Orthorhombic YIrAl from first principles

The starting structure is that of YIr2 (Fd-3m), with half of the Ir replaced by Al in one ordered arrangement.

The geometry is from PBEsol (VASP, 450 eV cutoff) under symmetry constraints. Single-point runs followed with r2SCAN (GPAW). Values from the machine-learned potential SevenNet-l3i5 follow a separate relaxation.

Computing times, on virtual CPUs of a shared server
Method | k-points | One run
PBEsol (VASP) | 9×9×9 | not given
r2SCAN (GPAW) | 9×9×9 | 4.1 min on 8 CPUs
SevenNet-l3i5 | n/a | under 1 s on 1 CPU
One run is the wall time to compute the 6-atom cell from scratch, at fixed geometry with those k-points, plus any analysis of its bands, orbitals and charges, which differs between methods.

The density of states is a broadened average over interpolated bands, and can be 20% or more from the value at the Fermi level itself. The k-mesh alone can make changes of about 3% in the density of states, so its trend here is hardly resolved.

The crystal is orthorhombic (Imma). Its primitive cell in POSCAR format:
YIrAl
1.0
-2.649 2.8098 3.6068
2.649 -2.8098 3.6068
2.649 2.8098 -3.6068
Al Y Ir
2 2 2
Direct
0.5 0 0
0.5 0.5 0.5
0.8832 0.1332 0.75
0.1168 0.8668 0.25
0 0.5 0.5
0.5 0.5 0

At 0 K, PBEsol in the program GPAW finds no imaginary vibration at the zone centre.

Property | Method and value
Formation energy (eV/atom) | PBEsol gives −0.858, SevenNet-l3i5 gives −0.894
Bulk modulus (GPa) | SevenNet-l3i5 gives 130
Density of states within 0.4 eV of E_F (states/eV per atom) | PBEsol gives 0.63, r2SCAN gives 0.57
Shear modulus (GPa) | SevenNet-l3i5 gives 40